Relaxed structures: TlIn4I5

In TlIn4I5, one In atom in 12 (site 2 of 2) was replaced by Cd, Hg or Pb. All runs used one cell of 30 atoms, in which the atoms and the lattice relaxed.

TlIn4I5 (C2/m), relaxed in r2SCAN:
{"group": "C2/m", "cell": {"a": 8.565, "b": 4.948, "c": 20.368, "beta": 98.04}, "sites": [["I", "2d", 0, 0.5, 0.5], ["I", "4i", 0.1004, 0, 0.3011], ["I", "4i", 0.2006, 0.5, 0.102], ["In", "4i", 0.0995, 0.5, 0.7984], ["In", "4i", 0.1998, 0, 0.5994], ["Tl", "2a", 0, 0, 0]]}

TlIn4I5 (C2/m), relaxed in r2SCAN+rVV10:
{"group": "C2/m", "cell": {"a": 8.444, "b": 4.879, "c": 20.105, "beta": 98.02}, "sites": [["I", "2d", 0, 0.5, 0.5], ["I", "4i", 0.1004, 0, 0.3011], ["I", "4i", 0.2007, 0.5, 0.1021], ["In", "4i", 0.0995, 0.5, 0.7984], ["In", "4i", 0.1998, 0, 0.5994], ["Tl", "2a", 0, 0, 0]]}

Cd substituting for In (site 2 of 2) in TlIn4I5 (C2/m), 1 in 12, spin-polarized, relaxed in r2SCAN:
30
Lattice="-7.3871 -4.2607 0 -7.3871 4.2607 0 0 2.8404 -20.0954" pbc="T T T"
Tl -7.342 -1.398 -20.032
Tl -9.849 2.801 -20.036
Tl -4.97 2.863 -20.032
I -9.849 -0.108 -17.967
I -4.83 0.053 -17.958
I -7.482 4.314 -17.958
In -12.309 1.418 -16.043
In -7.39 1.418 -16.043
Cd -2.462 1.418 -16.031
I -7.488 -1.482 -14.13
I -4.824 2.778 -14.13
I -9.849 2.958 -14.117
In -9.849 0.035 -12.111
In -4.958 -0.017 -12.109
In -7.354 4.243 -12.109
I -2.462 1.409 -10.165
I -12.298 1.427 -10.051
I -7.401 1.427 -10.051
In -7.403 -1.43 -8.075
In -4.909 2.831 -8.075
In -9.849 2.858 -8.066
I -9.849 0.001 -6.055
I -4.969 0 -6.052
I -7.343 4.26 -6.052
In -12.292 1.433 -4.029
In -7.407 1.433 -4.029
In -2.462 1.397 -4.035
I -7.398 -1.427 -2.043
I -4.914 2.834 -2.043
I -9.849 2.858 -1.947

Cd substituting for In (site 2 of 2) in TlIn4I5 (C2/m), 1 in 12, spin-polarized, relaxed in PBEsol:
30
Lattice="-7.2076 -4.1537 -0.0003 -7.2076 4.1537 0.0003 0 2.7675 -19.5936" pbc="T T T"
Tl -7.148 -1.356 -19.529
Tl -9.61 2.711 -19.53
Tl -4.864 2.797 -19.529
I -9.61 -0.122 -17.512
I -4.702 0.058 -17.502
I -7.31 4.212 -17.501
In -12.008 1.382 -15.644
In -7.212 1.382 -15.644
Cd -2.403 1.384 -15.615
I -7.3 -1.443 -13.773
I -4.713 2.711 -13.773
I -9.61 2.879 -13.764
In -4.86 -0.03 -11.809
In -9.61 0.058 -11.813
In -7.152 4.124 -11.809
I -2.403 1.375 -9.914
I -12.002 1.389 -9.806
I -7.218 1.389 -9.806
In -7.231 -1.399 -7.879
In -9.61 2.797 -7.862
In -4.781 2.754 -7.878
I -9.61 -0.001 -5.904
I -4.845 -0.001 -5.905
I -7.168 4.153 -5.904
In -11.987 1.399 -3.927
In -7.233 1.399 -3.927
In -2.403 1.353 -3.941
I -7.217 -1.39 -1.999
I -4.796 2.764 -1.999
I -9.61 2.782 -1.894

Cd substituting for In (site 2 of 2) in TlIn4I5 (C2/m), 1 in 12, spin-polarized, relaxed in r2SCAN+rVV10:
30
Lattice="-7.2761 -4.2045 -0.003 -7.2761 4.2045 0.003 0 2.7888 -19.8385" pbc="T T T"
Tl -9.701 2.738 -19.771
Tl -14.489 2.815 -19.774
Tl -4.914 2.815 -19.774
I -9.701 -0.126 -17.745
I -4.758 0.044 -17.722
I -7.369 4.249 -17.719
In -12.119 1.389 -15.837
In -7.284 1.389 -15.837
Cd -2.425 1.393 -15.83
I -7.383 -1.478 -13.957
I -4.743 2.727 -13.954
I -9.701 2.923 -13.935
In -9.701 0.047 -11.962
In -4.908 -0.037 -11.96
In -7.218 4.168 -11.957
I -2.425 1.378 -10.066
I -12.111 1.403 -9.914
I -7.292 1.403 -9.914
In -7.306 -1.425 -7.978
In -9.701 2.832 -7.956
In -4.821 2.78 -7.975
I -9.701 0.005 -5.975
I -4.907 -0.009 -5.976
I -7.219 4.196 -5.973
In -12.099 1.415 -3.968
In -7.304 1.415 -3.968
In -2.425 1.366 -3.994
I -7.297 -1.414 -2.022
I -4.83 2.791 -2.019
I -9.701 2.822 -1.903

Hg substituting for In (site 2 of 2) in TlIn4I5 (C2/m), 1 in 12, relaxed in r2SCAN:
30
Lattice="-7.5051 -4.2008 0.051 -7.5051 4.2008 -0.051 0 3.0424 -20.0139" pbc="T T T"
Tl -4.95 3.005 -19.978
Tl -7.558 7.206 -20.029
Tl -10.007 3.136 -19.947
I -5.143 0.162 -17.966
I -10.007 0.367 -18.009
I -7.365 4.363 -18.017
In -12.487 1.61 -15.99
In -7.527 1.61 -15.99
Hg -2.502 1.623 -15.788
I -5.174 3.056 -13.868
I -7.335 -1.144 -13.816
I -10.007 2.804 -13.833
In -7.526 4.381 -12.056
In -10.007 0.089 -12.043
In -4.982 0.181 -12.005
I -12.502 1.508 -10.039
I -7.512 1.508 -10.039
I -2.502 1.519 -9.891
In -10.007 2.874 -8.081
In -5.01 2.89 -8.071
In -7.499 -1.311 -8.02
I -10.007 0.066 -6.075
I -4.972 0.057 -6.073
I -7.537 4.258 -6.124
In -12.534 1.425 -4.057
In -7.479 1.425 -4.057
In -2.502 1.465 -4.054
I -10.007 2.813 -2.243
I -4.998 2.826 -2.087
I -7.51 -1.375 -2.036

Hg substituting for In (site 2 of 2) in TlIn4I5 (C2/m), 1 in 12, relaxed in PBEsol:
30
Lattice="-7.3269 -4.1023 0.0473 -7.3269 4.1023 -0.0473 0 2.9594 -19.498" pbc="T T T"
Tl -4.856 2.944 -19.449
Tl -0.029 2.944 -19.449
Tl -9.769 3.011 -19.423
I -4.969 0.177 -17.481
I -9.769 0.286 -17.502
I -7.243 4.279 -17.528
In -12.195 1.56 -15.561
In -7.344 1.56 -15.561
Hg -2.442 1.558 -15.418
I -4.987 2.946 -13.56
I -7.225 -1.157 -13.513
I -9.769 2.792 -13.533
In -7.34 4.259 -11.755
In -9.769 0.095 -11.734
In -4.871 0.156 -11.707
I -12.203 1.471 -9.777
I -7.335 1.471 -9.777
I -2.442 1.474 -9.705
In -9.769 2.811 -7.866
In -4.893 2.816 -7.867
In -7.318 -1.286 -7.82
I -7.335 4.161 -5.952
I -9.769 0.058 -5.905
I -4.877 0.058 -5.904
In -12.224 1.4 -3.946
In -7.314 1.4 -3.946
In -2.442 1.417 -3.942
I -9.769 2.749 -2.113
I -7.333 -1.342 -1.987
I -4.878 2.761 -2.034

Hg substituting for In (site 2 of 2) in TlIn4I5 (C2/m), 1 in 12, relaxed in r2SCAN+rVV10:
30
Lattice="-7.4796 -4.0991 0.0809 -7.4796 4.0991 -0.0809 0 3.1144 -19.7375" pbc="T T T"
Tl -7.526 7.172 -19.787
Tl -4.94 3.073 -19.706
Tl -9.973 3.233 -19.639
I -7.342 4.41 -17.751
I -5.124 0.31 -17.67
I -9.973 0.457 -17.746
In -12.422 1.687 -15.754
In -7.523 1.687 -15.754
Hg -2.493 1.694 -15.573
I -5.165 3.071 -13.723
I -7.301 -1.028 -13.642
I -9.973 2.848 -13.642
In -9.973 0.123 -11.892
In -7.509 4.377 -11.912
In -4.957 0.278 -11.831
I -12.446 1.545 -9.92
I -7.5 1.545 -9.92
I -2.493 1.546 -9.753
In -9.973 2.845 -7.988
In -5.003 2.886 -7.976
In -7.463 -1.213 -7.895
I -7.515 4.202 -6.06
I -9.973 0.108 -5.972
I -4.951 0.103 -5.979
In -12.499 1.422 -4.003
In -7.447 1.422 -4.003
In -2.493 1.465 -4
I -9.973 2.758 -2.219
I -4.965 2.78 -2.06
I -7.501 -1.319 -1.979

Pb substituting for In (site 2 of 2) in TlIn4I5 (C2/m), 1 in 12, relaxed in r2SCAN:
30
Lattice="-7.0226 -4.266 -0.087 -7.0226 4.266 0.087 0 2.4365 -21.1003" pbc="T T T"
I -9.364 -0.528 -18.916
I -4.569 -0.314 -18.934
I -7.136 3.952 -18.848
In -11.72 1.096 -16.863
In -7.007 1.096 -16.863
Pb -2.341 1.097 -16.87
I -7.151 -1.776 -14.905
I -4.554 2.49 -14.818
I -9.364 2.737 -14.85
In -4.742 -0.26 -12.643
In -9.364 -0.203 -12.645
In -6.962 4.006 -12.557
I -2.341 1.225 -10.699
I -11.703 1.234 -10.515
I -7.024 1.234 -10.515
In -7.053 -1.594 -8.487
In -9.364 2.712 -8.38
In -4.651 2.672 -8.4
I -9.364 -0.105 -6.364
I -4.726 -0.129 -6.371
I -6.979 4.137 -6.284
In -2.341 1.312 -4.254
In -11.681 1.351 -4.229
In -7.046 1.351 -4.229
I -7.036 -1.48 -2.208
I -4.668 2.786 -2.121
I -9.364 2.806 -1.991
Tl -13.985 0.014 -0.033
Tl -9.364 -0.044 -0.028
Tl -4.742 0.014 -0.033

Pb substituting for In (site 2 of 2) in TlIn4I5 (C2/m), 1 in 12, relaxed in PBEsol:
30
Lattice="-6.9299 -4.1732 -0.07 -6.9299 4.1732 0.07 0 2.4523 -20.3541" pbc="T T T"
I -9.24 -0.425 -18.24
I -4.526 -0.245 -18.247
I -7.024 3.928 -18.177
In -11.548 1.126 -16.259
In -6.931 1.126 -16.259
Pb -2.31 1.125 -16.259
I -7.029 -1.682 -14.35
I -4.521 2.491 -14.28
I -9.24 2.682 -14.286
In -4.674 -0.218 -12.201
In -9.24 -0.15 -12.205
In -6.876 3.955 -12.131
I -2.31 1.226 -10.287
I -11.546 1.235 -10.163
I -6.933 1.235 -10.163
In -6.955 -1.534 -8.193
In -4.595 2.64 -8.123
In -9.24 2.68 -8.102
I -9.24 -0.093 -6.146
I -4.649 -0.101 -6.148
I -6.901 4.072 -6.078
In -11.53 1.336 -4.089
In -6.95 1.336 -4.089
In -2.31 1.304 -4.109
I -6.936 -1.432 -2.118
I -4.614 2.741 -2.048
I -9.24 2.753 -1.952
Tl -13.814 0.018 -0.027
Tl -9.24 -0.04 -0.024
Tl -4.666 0.018 -0.027

Pb substituting for In (site 2 of 2) in TlIn4I5 (C2/m), 1 in 12, relaxed in r2SCAN+rVV10:
30
Lattice="-6.7607 -4.2081 -0.1243 -6.7607 4.2081 0.1243 0 2.2205 -21.1825" pbc="T T T"
Tl -9.014 2.178 -21.181
I -9.014 -0.708 -19.078
I -4.437 -0.458 -19.006
I -6.831 3.751 -18.882
In -11.221 0.936 -16.936
In -6.808 0.936 -16.936
Pb -2.254 0.927 -16.948
I -6.866 -1.901 -15.028
I -4.401 2.307 -14.903
I -9.014 2.587 -14.81
In -4.636 -0.377 -12.706
In -9.014 -0.292 -12.724
In -6.632 3.831 -12.582
I -2.254 1.076 -10.835
I -11.243 1.143 -10.517
I -6.786 1.143 -10.517
In -6.848 -1.667 -8.554
In -4.42 2.542 -8.43
In -9.014 2.64 -8.382
I -4.608 -0.188 -6.412
I -9.014 -0.143 -6.382
I -6.66 4.02 -6.288
In -2.254 1.228 -4.285
In -11.226 1.316 -4.221
In -6.803 1.316 -4.221
I -6.808 -1.481 -2.25
I -4.459 2.727 -2.126
I -9.014 2.772 -1.924
Tl -13.415 0.018 -0.042
Tl -4.614 0.018 -0.042
